Relaxed structures: Hf2Sn3S2Se8

Biaxial strain was applied to Hf2Sn3S2Se8 in the (0001) plane. Positive strain is tensile. The atoms and the rest of the lattice relaxed, so that the only stress is the imposed one.

Hf2Sn3S2Se8 (P3m1), relaxed in HSE06+D3 (VASP):
{"group": "P3m1", "cell": {"a": 3.754, "c": 31.499}, "sites": [["Hf", "1a", 0, 0, 0.0047], ["Hf", "1a", 0, 0, 0.1988], ["S", "1b", "1/3", "2/3", 0.0475], ["S", "1b", "1/3", "2/3", 0.4462], ["Se", "1b", "1/3", "2/3", 0.248], ["Se", "1b", "1/3", "2/3", 0.648], ["Se", "1b", "1/3", "2/3", 0.8518], ["Se", "1c", "2/3", "1/3", 0.1497], ["Se", "1c", "2/3", "1/3", 0.3511], ["Se", "1c", "2/3", "1/3", 0.5476], ["Se", "1c", "2/3", "1/3", 0.7514], ["Se", "1c", "2/3", "1/3", 0.9549], ["Sn", "1a", 0, 0, 0.401], ["Sn", "1a", 0, 0, 0.5978], ["Sn", "1a", 0, 0, 0.8016]]}

Hf2Sn3S2Se8 (P3m1), +1.5% biaxial strain in the (0001) plane, relaxed in HSE06+D3 (VASP):
{"group": "P3m1", "cell": {"a": 3.81, "c": 31.208}, "sites": [["Hf", "1a", 0, 0, 0.0045], ["Hf", "1a", 0, 0, 0.1992], ["S", "1b", "1/3", "2/3", 0.0468], ["S", "1b", "1/3", "2/3", 0.4465], ["Se", "1b", "1/3", "2/3", 0.248], ["Se", "1b", "1/3", "2/3", 0.6479], ["Se", "1b", "1/3", "2/3", 0.8509], ["Se", "1c", "2/3", "1/3", 0.1504], ["Se", "1c", "2/3", "1/3", 0.3519], ["Se", "1c", "2/3", "1/3", 0.5478], ["Se", "1c", "2/3", "1/3", 0.7508], ["Se", "1c", "2/3", "1/3", 0.955], ["Sn", "1a", 0, 0, 0.4016], ["Sn", "1a", 0, 0, 0.5978], ["Sn", "1a", 0, 0, 0.8009]]}

Hf2Sn3S2Se8 (P3m1), +1.5% biaxial strain in the (0001) plane, relaxed in rev-vdW-DF2 (VASP):
{"group": "P3m1", "cell": {"a": 3.837, "c": 30.126}, "sites": [["Hf", "1a", 0, 0, 0.0051], ["Hf", "1a", 0, 0, 0.1991], ["S", "1b", "1/3", "2/3", 0.0488], ["S", "1b", "1/3", "2/3", 0.4507], ["Se", "1b", "1/3", "2/3", 0.2501], ["Se", "1b", "1/3", "2/3", 0.6504], ["Se", "1b", "1/3", "2/3", 0.8539], ["Se", "1c", "2/3", "1/3", 0.1482], ["Se", "1c", "2/3", "1/3", 0.3497], ["Se", "1c", "2/3", "1/3", 0.5437], ["Se", "1c", "2/3", "1/3", 0.7471], ["Se", "1c", "2/3", "1/3", 0.9532], ["Sn", "1a", 0, 0, 0.4027], ["Sn", "1a", 0, 0, 0.597], ["Sn", "1a", 0, 0, 0.8005]]}

Hf2Sn3S2Se8 (P3m1), +1.5% biaxial strain in the (0001) plane, relaxed in r2SCAN+D3(BJ) (VASP):
{"group": "P3m1", "cell": {"a": 3.82, "c": 30.494}, "sites": [["Hf", "1a", 0, 0, 0.0051], ["Hf", "1a", 0, 0, 0.1987], ["S", "1b", "1/3", "2/3", 0.0482], ["S", "1b", "1/3", "2/3", 0.4482], ["Se", "1b", "1/3", "2/3", 0.2486], ["Se", "1b", "1/3", "2/3", 0.649], ["Se", "1b", "1/3", "2/3", 0.8529], ["Se", "1c", "2/3", "1/3", 0.1489], ["Se", "1c", "2/3", "1/3", 0.3504], ["Se", "1c", "2/3", "1/3", 0.5457], ["Se", "1c", "2/3", "1/3", 0.7496], ["Se", "1c", "2/3", "1/3", 0.9545], ["Sn", "1a", 0, 0, 0.4018], ["Sn", "1a", 0, 0, 0.5973], ["Sn", "1a", 0, 0, 0.8012]]}

Hf2Sn3S2Se8 (P3m1), +3% biaxial strain in the (0001) plane, relaxed in HSE06+D3 (VASP):
{"group": "P3m1", "cell": {"a": 3.866, "c": 30.886}, "sites": [["Hf", "1a", 0, 0, 0.0043], ["Hf", "1a", 0, 0, 0.1998], ["S", "1b", "1/3", "2/3", 0.046], ["S", "1b", "1/3", "2/3", 0.4474], ["Se", "1b", "1/3", "2/3", 0.2483], ["Se", "1b", "1/3", "2/3", 0.6473], ["Se", "1b", "1/3", "2/3", 0.85], ["Se", "1c", "2/3", "1/3", 0.1513], ["Se", "1c", "2/3", "1/3", 0.3531], ["Se", "1c", "2/3", "1/3", 0.5474], ["Se", "1c", "2/3", "1/3", 0.7501], ["Se", "1c", "2/3", "1/3", 0.955], ["Sn", "1a", 0, 0, 0.4027], ["Sn", "1a", 0, 0, 0.5973], ["Sn", "1a", 0, 0, 0.8]]}

Hf2Sn3S2Se8 (P3m1), +3% biaxial strain in the (0001) plane, relaxed in rev-vdW-DF2 (VASP):
{"group": "P3m1", "cell": {"a": 3.894, "c": 29.7}, "sites": [["Hf", "1a", 0, 0, 0.0046], ["Hf", "1a", 0, 0, 0.1997], ["S", "1b", "1/3", "2/3", 0.0479], ["S", "1b", "1/3", "2/3", 0.4522], ["Se", "1b", "1/3", "2/3", 0.2506], ["Se", "1b", "1/3", "2/3", 0.6503], ["Se", "1b", "1/3", "2/3", 0.8528], ["Se", "1c", "2/3", "1/3", 0.1489], ["Se", "1c", "2/3", "1/3", 0.351], ["Se", "1c", "2/3", "1/3", 0.5434], ["Se", "1c", "2/3", "1/3", 0.7457], ["Se", "1c", "2/3", "1/3", 0.9528], ["Sn", "1a", 0, 0, 0.4041], ["Sn", "1a", 0, 0, 0.5968], ["Sn", "1a", 0, 0, 0.7993]]}

Hf2Sn3S2Se8 (P3m1), +3% biaxial strain in the (0001) plane, relaxed in r2SCAN+D3(BJ) (VASP):
{"group": "P3m1", "cell": {"a": 3.877, "c": 30.141}, "sites": [["Hf", "1a", 0, 0, 0.0049], ["Hf", "1a", 0, 0, 0.1992], ["S", "1b", "1/3", "2/3", 0.0476], ["S", "1b", "1/3", "2/3", 0.4489], ["Se", "1b", "1/3", "2/3", 0.2488], ["Se", "1b", "1/3", "2/3", 0.6487], ["Se", "1b", "1/3", "2/3", 0.8521], ["Se", "1c", "2/3", "1/3", 0.1496], ["Se", "1c", "2/3", "1/3", 0.3512], ["Se", "1c", "2/3", "1/3", 0.5454], ["Se", "1c", "2/3", "1/3", 0.7488], ["Se", "1c", "2/3", "1/3", 0.9545], ["Sn", "1a", 0, 0, 0.4026], ["Sn", "1a", 0, 0, 0.597], ["Sn", "1a", 0, 0, 0.8005]]}

Hf2Sn3S2Se8 (P3m1), +4.5% biaxial strain in the (0001) plane, relaxed in HSE06+D3 (VASP):
{"group": "P3m1", "cell": {"a": 3.923, "c": 30.545}, "sites": [["Hf", "1a", 0, 0, 0.0039], ["Hf", "1a", 0, 0, 0.1999], ["S", "1b", "1/3", "2/3", 0.0451], ["S", "1b", "1/3", "2/3", 0.4477], ["Se", "1b", "1/3", "2/3", 0.2482], ["Se", "1b", "1/3", "2/3", 0.6474], ["Se", "1b", "1/3", "2/3", 0.8495], ["Se", "1c", "2/3", "1/3", 0.1518], ["Se", "1c", "2/3", "1/3", 0.3537], ["Se", "1c", "2/3", "1/3", 0.5477], ["Se", "1c", "2/3", "1/3", 0.7498], ["Se", "1c", "2/3", "1/3", 0.955], ["Sn", "1a", 0, 0, 0.4032], ["Sn", "1a", 0, 0, 0.5975], ["Sn", "1a", 0, 0, 0.7996]]}

Hf2Sn3S2Se8 (P3m1), +4.5% biaxial strain in the (0001) plane, relaxed in rev-vdW-DF2 (VASP):
{"group": "P3m1", "cell": {"a": 3.951, "c": 29.23}, "sites": [["Hf", "1a", 0, 0, 0.0041], ["Hf", "1a", 0, 0, 0.2003], ["S", "1b", "1/3", "2/3", 0.047], ["S", "1b", "1/3", "2/3", 0.454], ["Se", "1b", "1/3", "2/3", 0.2511], ["Se", "1b", "1/3", "2/3", 0.6505], ["Se", "1b", "1/3", "2/3", 0.8515], ["Se", "1c", "2/3", "1/3", 0.1497], ["Se", "1c", "2/3", "1/3", 0.3525], ["Se", "1c", "2/3", "1/3", 0.543], ["Se", "1c", "2/3", "1/3", 0.7439], ["Se", "1c", "2/3", "1/3", 0.9523], ["Sn", "1a", 0, 0, 0.4058], ["Sn", "1a", 0, 0, 0.5966], ["Sn", "1a", 0, 0, 0.7978]]}

Hf2Sn3S2Se8 (P3m1), +4.5% biaxial strain in the (0001) plane, relaxed in r2SCAN+D3(BJ) (VASP):
{"group": "P3m1", "cell": {"a": 3.933, "c": 29.761}, "sites": [["Hf", "1a", 0, 0, 0.0046], ["Hf", "1a", 0, 0, 0.1996], ["S", "1b", "1/3", "2/3", 0.0468], ["S", "1b", "1/3", "2/3", 0.4498], ["Se", "1b", "1/3", "2/3", 0.249], ["Se", "1b", "1/3", "2/3", 0.6486], ["Se", "1b", "1/3", "2/3", 0.8513], ["Se", "1c", "2/3", "1/3", 0.1503], ["Se", "1c", "2/3", "1/3", 0.3523], ["Se", "1c", "2/3", "1/3", 0.5453], ["Se", "1c", "2/3", "1/3", 0.7479], ["Se", "1c", "2/3", "1/3", 0.9544], ["Sn", "1a", 0, 0, 0.4036], ["Sn", "1a", 0, 0, 0.5969], ["Sn", "1a", 0, 0, 0.7996]]}

Hf2Sn3S2Se8 (P3m1), +4.5% biaxial strain in the (0001) plane, other dimensions held, relaxed in HSE06+D3 (VASP):
{"group": "P3m1", "cell": {"a": 3.923, "c": 31.514}, "sites": [["Hf", "1a", 0, 0, 0.0042], ["Hf", "1a", 0, 0, 0.1987], ["S", "1b", "1/3", "2/3", 0.0443], ["S", "1b", "1/3", "2/3", 0.4452], ["Se", "1b", "1/3", "2/3", 0.2455], ["Se", "1b", "1/3", "2/3", 0.6469], ["Se", "1b", "1/3", "2/3", 0.8492], ["Se", "1c", "2/3", "1/3", 0.1519], ["Se", "1c", "2/3", "1/3", 0.3539], ["Se", "1c", "2/3", "1/3", 0.55], ["Se", "1c", "2/3", "1/3", 0.7523], ["Se", "1c", "2/3", "1/3", 0.9567], ["Sn", "1a", 0, 0, 0.402], ["Sn", "1a", 0, 0, 0.5984], ["Sn", "1a", 0, 0, 0.8008]]}

Hf2Sn3S2Se8 (P3m1), +4.5% biaxial strain in the (0001) plane, other dimensions held, relaxed in rev-vdW-DF2 (VASP):
{"group": "P3m1", "cell": {"a": 3.951, "c": 30.497}, "sites": [["Hf", "1a", 0, 0, 0.0045], ["Hf", "1a", 0, 0, 0.1996], ["S", "1b", "1/3", "2/3", 0.0459], ["S", "1b", "1/3", "2/3", 0.4504], ["Se", "1b", "1/3", "2/3", 0.2485], ["Se", "1b", "1/3", "2/3", 0.6487], ["Se", "1b", "1/3", "2/3", 0.851], ["Se", "1c", "2/3", "1/3", 0.1509], ["Se", "1c", "2/3", "1/3", 0.3527], ["Se", "1c", "2/3", "1/3", 0.5453], ["Se", "1c", "2/3", "1/3", 0.7475], ["Se", "1c", "2/3", "1/3", 0.9547], ["Sn", "1a", 0, 0, 0.404], ["Sn", "1a", 0, 0, 0.5969], ["Sn", "1a", 0, 0, 0.7993]]}

Hf2Sn3S2Se8 (P3m1), +4.5% biaxial strain in the (0001) plane, other dimensions held, relaxed in r2SCAN+D3(BJ) (VASP):
{"group": "P3m1", "cell": {"a": 3.933, "c": 30.812}, "sites": [["Hf", "1a", 0, 0, 0.0046], ["Hf", "1a", 0, 0, 0.1991], ["S", "1b", "1/3", "2/3", 0.0455], ["S", "1b", "1/3", "2/3", 0.4476], ["Se", "1b", "1/3", "2/3", 0.2469], ["Se", "1b", "1/3", "2/3", 0.6475], ["Se", "1b", "1/3", "2/3", 0.8504], ["Se", "1c", "2/3", "1/3", 0.1513], ["Se", "1c", "2/3", "1/3", 0.353], ["Se", "1c", "2/3", "1/3", 0.5474], ["Se", "1c", "2/3", "1/3", 0.7502], ["Se", "1c", "2/3", "1/3", 0.956], ["Sn", "1a", 0, 0, 0.4028], ["Sn", "1a", 0, 0, 0.5974], ["Sn", "1a", 0, 0, 0.8003]]}
